Relaxed structures: Ti3MoGa2

In Ti3MoGa2, every Ga atom was replaced by Al, Si or Ge. Each began in the structure of Ti3MoGa2, and the atoms and the lattice relaxed within its symmetry.

Ti3MoGa2 (P4/mmm), relaxed in mBEEF (VASP):
{"group": "P4/mmm", "cell": {"a": 3.229, "c": 9.016}, "sites": [["Ga", "2h", 0.5, 0.5, 0.1746], ["Mo", "1d", 0.5, 0.5, 0.5], ["Ti", "1a", 0, 0, 0], ["Ti", "2g", 0, 0, 0.3405]]}

Ti3MoAl2 (P4/mmm), relaxed in mBEEF (VASP):
{"group": "P4/mmm", "cell": {"a": 3.203, "c": 9.296}, "sites": [["Al", "2h", 0.5, 0.5, 0.1749], ["Mo", "1d", 0.5, 0.5, 0.5], ["Ti", "1a", 0, 0, 0], ["Ti", "2g", 0, 0, 0.3468]]}

Ti3MoSi2 (P4/mmm), relaxed in PBEsol (our DFT code):
{"group": "P4/mmm", "cell": {"a": 3.276, "c": 8.218}, "sites": [["Mo", "1d", 0.5, 0.5, 0.5], ["Si", "2h", 0.5, 0.5, 0.1688], ["Ti", "1a", 0, 0, 0], ["Ti", "2g", 0, 0, 0.3235]]}

Ti3MoSi2 (P4/mmm), relaxed in mBEEF (VASP):
{"group": "P4/mmm", "cell": {"a": 3.295, "c": 8.239}, "sites": [["Mo", "1d", 0.5, 0.5, 0.5], ["Si", "2h", 0.5, 0.5, 0.1689], ["Ti", "1a", 0, 0, 0], ["Ti", "2g", 0, 0, 0.3238]]}

Ti3MoGe2 (P4/mmm), relaxed in PBEsol (our DFT code):
{"group": "P4/mmm", "cell": {"a": 3.297, "c": 8.481}, "sites": [["Ge", "2h", 0.5, 0.5, 0.1764], ["Mo", "1d", 0.5, 0.5, 0.5], ["Ti", "1a", 0, 0, 0], ["Ti", "2g", 0, 0, 0.3302]]}

Ti3MoGe2 (P4/mmm), relaxed in mBEEF (VASP):
{"group": "P4/mmm", "cell": {"a": 3.321, "c": 8.466}, "sites": [["Ge", "2h", 0.5, 0.5, 0.1734], ["Mo", "1d", 0.5, 0.5, 0.5], ["Ti", "1a", 0, 0, 0], ["Ti", "2g", 0, 0, 0.3285]]}

Ti3MoAl2 (P4/mmm), held on the lattice of Ti3MoGa2, relaxed in r2SCAN (our DFT code):
{"group": "P4/mmm", "cell": {"a": 3.221, "c": 9.1}, "sites": [["Al", "2h", 0.5, 0.5, 0.1741], ["Mo", "1d", 0.5, 0.5, 0.5], ["Ti", "1a", 0, 0, 0], ["Ti", "2g", 0, 0, 0.3431]]}

Ti3MoAl2 (P4/mmm), held on the lattice of Ti3MoGa2, relaxed in PBEsol (our DFT code):
{"group": "P4/mmm", "cell": {"a": 3.196, "c": 9.026}, "sites": [["Al", "2h", 0.5, 0.5, 0.1741], ["Mo", "1d", 0.5, 0.5, 0.5], ["Ti", "1a", 0, 0, 0], ["Ti", "2g", 0, 0, 0.3434]]}

Ti3MoAl2 (P4/mmm), held on the lattice of Ti3MoGa2, relaxed in mBEEF (VASP):
{"group": "P4/mmm", "cell": {"a": 3.224, "c": 9.068}, "sites": [["Al", "2h", 0.5, 0.5, 0.1733], ["Mo", "1d", 0.5, 0.5, 0.5], ["Ti", "1a", 0, 0, 0], ["Ti", "2g", 0, 0, 0.3426]]}
